Relaxed structures: BiSbTe3

Sheets with different numbers of (001) layers were taken from layered BiSbTe3, stacked as in the bulk. Indices refer to the conventional cell of the ordered crystal (P2/m). On the hexagonal axes of the simpler crystal in which Sb and Bi aren't told apart, (001) is of the type {0001}. Each sheet stands free in vacuum, and its atoms and in-plane lattice relaxed.

BiSbTe3 (P2/m), relaxed in r2SCAN+D3(BJ) (VASP):
{"group": "P2/m", "cell": {"a": 7.522, "b": 4.333, "c": 10.708, "beta": 103.56}, "sites": [["Bi", "2n", 0.1033, 0.5, 0.8051], ["Sb", "2m", 0.3984, 0, 0.1906], ["Te", "1a", 0, 0, 0], ["Te", "1e", 0.5, 0.5, 0], ["Te", "2m", 0.2238, 0, 0.6405], ["Te", "2n", 0.2934, 0.5, 0.3531]]}

A sheet of BiSbTe3 (P2/m), 1 layer, relaxed in r2SCAN+D3(BJ) (VASP):
10
Lattice="7.4927 0 0 0 4.3143 0 0 0 20.5003" pbc="T T F"
Te 2.579 0 6.499
Te 6.17 2.157 6.545
Sb 4.981 0 8.248
Bi 1.255 2.157 8.209
Te 0 0 10.25
Te 3.746 2.157 10.25
Sb 2.512 0 12.252
Bi 6.237 2.157 12.291
Te 4.914 0 14.002
Te 1.323 2.157 13.956

A sheet of BiSbTe3 (P2/m), 2 layers, relaxed in r2SCAN+D3(BJ) (VASP):
20
Lattice="7.5057 0 0 0 4.3228 0 0 0 30.5306" pbc="T T F"
Te 2.588 0 6.303
Te 6.186 2.161 6.349
Sb 4.995 0 8.044
Bi 1.264 2.161 8.01
Te 0.006 0 10.049
Te 3.755 2.161 10.043
Sb 2.517 0 12.032
Bi 6.249 2.161 12.081
Te 1.322 2.161 13.734
Te 4.931 0 13.8
Te 0.073 0 16.731
Te 3.682 2.161 16.797
Bi 6.261 2.161 18.449
Sb 2.486 0 18.499
Te 4.998 0 20.482
Te 1.248 2.161 20.488
Sb 0.009 0 22.486
Bi 3.74 2.161 22.521
Te 2.415 0 24.228
Te 6.324 2.161 24.181
